Relaxed structures: In4Al2P3Sb2As

In In4Al2P3Sb2As, a fraction x of the In atoms was replaced by Ga. Every composition used one cell of 12 atoms with 4 of these sites, and the atoms and the lattice relaxed.

In3GaAl2P3Sb2As (R3), relaxed in PBEsol (VASP):
{"group": "R3", "cell": {"a": 7.197, "c": 20.801}, "sites": [["Al", "3a", 0, 0, 0.1637], ["Al", "3a", 0, 0, 0.8224], ["As", "3a", 0, 0, 0.2836], ["Ga", "3a", 0, 0, 0.497], ["In", "9b", 0.0209, 0.6735, 0.0075], ["P", "9b", 0.005, 0.67, 0.1299], ["Sb", "3a", 0, 0, 0.6229], ["Sb", "3a", 0, 0, 0.9493]]}

In2Ga2Al2P3Sb2As (P1), relaxed in PBEsol (VASP):
12
Lattice="6.822 3.5731 2.0515 6.815 -3.5575 2.0477 6.8229 0.0045 -4.1138" pbc="T T T"
P 11.107 1.209 -2.023
Ga 13.5 1.164 -1.941
In 13.436 -2.24 -0.06
As 14.61 0.041 -0.129
P 10.906 -2.338 -0.026
Sb 0.994 -0.121 0.037
Al 3.638 -0.006 0.022
Ga 10.295 0.046 -0.003
Al 17.112 0.015 -0.036
Sb 7.675 0.078 0.072
In 13.56 1.103 1.955
P 11.021 1.175 2.04

InGa3Al2P3Sb2As (P1), relaxed in PBEsol (VASP):
12
Lattice="6.7256 3.5316 2.0336 6.7195 -3.5218 2.0368 6.7191 0.0077 -4.0589" pbc="T T T"
P 10.877 1.193 -1.985
Ga 13.253 1.156 -1.902
Sb 0.941 -0.093 -0.099
P 10.8 -2.317 -0.008
In 13.327 -2.216 -0.036
Al 3.586 -0.02 0.004
Ga 10.152 0.021 0.037
Al 16.863 0.036 -0.003
As 14.352 0.138 -0.019
Sb 7.533 -0.038 0.109
Ga 13.35 1.097 1.945
P 10.972 1.152 2.029

Ga4Al2P3Sb2As (R3), relaxed in PBEsol (VASP):
{"group": "R3", "cell": {"a": 6.963, "c": 19.919}, "sites": [["Al", "3a", 0, 0, 0.1639], ["Al", "3a", 0, 0, 0.8222], ["As", "3a", 0, 0, 0.2904], ["Ga", "3a", 0, 0, 0.4963], ["Ga", "9b", 0.0203, 0.672, 0.0065], ["P", "9b", 0.0057, 0.6704, 0.1253], ["Sb", "3a", 0, 0, 0.6276], ["Sb", "3a", 0, 0, 0.9552]]}
